Relaxed structures: SrAu2Ga2Sn

The outermost plane of Au on both faces of a (11-20) film of SrAu2Ga2Sn was replaced by Cu, Ag or Cd. The film has 24 atoms in its cell. They relaxed, at the in-plane lattice that an earlier step gave it.

A (11-20) film of SrAu2Ga2Sn, about 9 Å thick, relaxed in PBEsol:
24
Lattice="7.5105 0 0 0 7.7968 0 0 0 19.7524" pbc="T T F"
Ga 2.378 1.104 6.364
Ga 5.132 6.693 6.364
Sr 0 3.898 6.546
Sn 3.755 3.898 6.475
Au 5.089 1.437 6.685
Au 2.421 6.36 6.685
Sr 0 0 8.522
Au 2.205 2.515 8.661
Au 5.306 5.282 8.661
Sn 3.755 0 8.942
Ga 5.631 2.696 8.856
Ga 1.88 5.101 8.856
Sn 3.755 3.898 10.811
Ga 1.88 1.202 10.897
Ga 5.631 6.594 10.897
Au 5.306 1.383 11.092
Au 2.205 6.413 11.092
Sr 0 3.898 11.23
Au 2.421 2.462 13.067
Au 5.089 5.335 13.067
Sr 0 0 13.207
Sn 3.755 0 13.277
Ga 5.132 2.794 13.389
Ga 2.378 5.003 13.389

A (11-20) film of SrAu2Ga2Sn, about 9 Å thick, relaxed in r2SCAN:
24
Lattice="7.5105 0 0 0 7.7968 0 0 0 19.7524" pbc="T T F"
Ga 2.342 1.117 6.359
Sn 3.755 3.898 6.374
Ga 5.169 6.68 6.359
Sr 0 3.898 6.481
Au 5.077 1.427 6.65
Au 2.433 6.37 6.65
Sr 0 0 8.542
Au 2.208 2.507 8.669
Au 5.302 5.29 8.669
Ga 5.604 2.702 8.822
Ga 1.907 5.095 8.822
Sn 3.755 0 8.929
Sn 3.755 3.898 10.824
Ga 1.907 1.197 10.93
Ga 5.604 6.6 10.93
Au 5.302 1.391 11.084
Au 2.208 6.405 11.084
Sr 0 3.898 11.21
Au 2.433 2.471 13.103
Au 5.077 5.326 13.103
Sr 0 0 13.271
Sn 3.755 0 13.378
Ga 5.169 2.781 13.393
Ga 2.342 5.015 13.393

A (11-20) film of SrAu2Ga2Sn, about 9 Å thick, with Cu for the outermost Au, relaxed in PBEsol:
24
Lattice="7.5105 0 0 0 7.7968 0 0 0 20.0259" pbc="T T F"
Ga 2.347 0.959 6.571
Sn 3.755 3.898 6.605
Ga 5.164 6.838 6.571
Sr 0 3.898 6.764
Cu 4.827 1.472 6.97
Cu 2.683 6.325 6.97
Sr 0 0 8.782
Au 2.197 2.511 8.783
Au 5.314 5.286 8.783
Ga 5.534 2.659 8.947
Ga 1.976 5.138 8.947
Sn 3.755 0 9.066
Sn 3.755 3.898 10.96
Ga 1.976 1.24 11.079
Ga 5.534 6.557 11.079
Au 5.314 1.388 11.243
Sr 0 3.898 11.244
Au 2.197 6.409 11.243
Cu 2.683 2.426 13.056
Cu 4.827 5.37 13.056
Sr 0 0 13.262
Sn 3.755 0 13.421
Ga 5.164 2.94 13.455
Ga 2.347 4.857 13.455

A (11-20) film of SrAu2Ga2Sn, about 9 Å thick, with Cu for the outermost Au, relaxed in r2SCAN:
24
Lattice="7.5105 0 0 0 7.7968 0 0 0 20.0259" pbc="T T F"
Sn 3.755 3.898 6.521
Ga 2.322 0.961 6.557
Ga 5.188 6.836 6.557
Sr 0 3.898 6.705
Cu 4.813 1.471 6.945
Cu 2.697 6.326 6.945
Sr 0 0 8.79
Au 2.196 2.504 8.782
Au 5.315 5.293 8.782
Ga 5.505 2.667 8.924
Ga 2.006 5.13 8.924
Sn 3.755 0 9.035
Sn 3.755 3.898 10.991
Ga 2.006 1.232 11.102
Ga 5.505 6.565 11.102
Au 5.315 1.395 11.244
Sr 0 3.898 11.236
Au 2.196 6.402 11.244
Cu 2.697 2.428 13.081
Cu 4.813 5.369 13.081
Sr 0 0 13.321
Sn 3.755 0 13.505
Ga 5.188 2.938 13.469
Ga 2.322 4.859 13.469

A (11-20) film of SrAu2Ga2Sn, about 9 Å thick, with Ag for the outermost Au, relaxed in PBEsol:
24
Lattice="7.5105 0 0 0 7.7968 0 0 0 20.0259" pbc="T T F"
Ga 2.129 1.274 6.564
Sn 3.755 3.898 6.559
Ga 5.381 6.523 6.564
Ag 4.907 1.283 6.652
Ag 2.603 6.513 6.652
Sr 0 3.898 6.756
Sr 0 0 8.87
Au 2.261 2.568 8.868
Ga 5.49 2.608 8.872
Ga 2.02 5.189 8.872
Au 5.25 5.229 8.868
Sn 3.755 0 9.009
Sn 3.755 3.898 11.017
Ga 2.02 1.291 11.154
Au 5.25 1.33 11.158
Sr 0 3.898 11.156
Au 2.261 6.467 11.158
Ga 5.49 6.506 11.154
Sr 0 0 13.269
Ag 2.603 2.615 13.374
Ag 4.907 5.182 13.374
Sn 3.755 0 13.467
Ga 5.381 2.625 13.462
Ga 2.129 5.172 13.462

A (11-20) film of SrAu2Ga2Sn, about 9 Å thick, with Ag for the outermost Au, relaxed in r2SCAN:
24
Lattice="7.5105 0 0 0 7.7968 0 0 0 20.0259" pbc="T T F"
Sn 3.755 3.898 6.471
Ga 2.108 1.313 6.559
Ag 4.898 1.252 6.594
Ag 2.613 6.545 6.594
Ga 5.402 6.484 6.559
Sr 0 3.898 6.694
Ga 5.472 2.604 8.831
Ga 2.038 5.193 8.831
Sr 0 0 8.877
Au 2.266 2.568 8.877
Au 5.244 5.229 8.877
Sn 3.755 0 8.997
Sn 3.755 3.898 11.028
Au 5.244 1.331 11.149
Sr 0 3.898 11.149
Au 2.266 6.466 11.149
Ga 2.038 1.295 11.195
Ga 5.472 6.502 11.195
Sr 0 0 13.332
Ag 2.613 2.647 13.432
Ag 4.898 5.15 13.432
Ga 5.402 2.585 13.467
Ga 2.108 5.212 13.467
Sn 3.755 0 13.555

A (11-20) film of SrAu2Ga2Sn, about 9 Å thick, with Cd for the outermost Au, relaxed in PBEsol:
24
Lattice="7.5105 0 0 0 7.7968 0 0 0 20.0259" pbc="T T F"
Cd 5.182 1.286 6.364
Sn 3.755 3.898 6.407
Cd 2.328 6.511 6.364
Ga 2.168 1.398 6.573
Ga 5.342 6.399 6.573
Sr 0 3.898 6.833
Sr 0 0 8.835
Au 2.371 2.682 8.849
Au 5.139 5.115 8.849
Sn 3.755 0 8.859
Ga 5.422 2.537 8.933
Ga 2.089 5.26 8.933
Ga 2.089 1.361 11.093
Ga 5.422 6.435 11.093
Au 5.139 1.217 11.177
Sr 0 3.898 11.191
Sn 3.755 3.898 11.166
Au 2.371 6.58 11.177
Sr 0 0 13.193
Ga 5.342 2.5 13.453
Ga 2.168 5.297 13.453
Sn 3.755 0 13.619
Cd 2.328 2.612 13.662
Cd 5.182 5.184 13.662

A (11-20) film of SrAu2Ga2Sn, about 9 Å thick, with Cd for the outermost Au, relaxed in r2SCAN:
24
Lattice="7.5105 0 0 0 7.7968 0 0 0 20.0259" pbc="T T F"
Cd 5.161 1.257 6.313
Sn 3.755 3.898 6.316
Cd 2.35 6.54 6.313
Ga 2.16 1.432 6.565
Ga 5.35 6.365 6.565
Sr 0 3.898 6.769
Sr 0 0 8.82
Au 2.368 2.698 8.847
Au 5.142 5.099 8.847
Sn 3.755 0 8.855
Ga 5.434 2.52 8.915
Ga 2.076 5.277 8.915
Ga 2.076 1.379 11.111
Ga 5.434 6.418 11.111
Au 5.142 1.2 11.179
Sr 0 3.898 11.206
Sn 3.755 3.898 11.171
Au 2.368 6.597 11.179
Sr 0 0 13.257
Ga 5.35 2.466 13.461
Ga 2.16 5.331 13.461
Sn 3.755 0 13.71
Cd 2.35 2.641 13.713
Cd 5.161 5.155 13.713
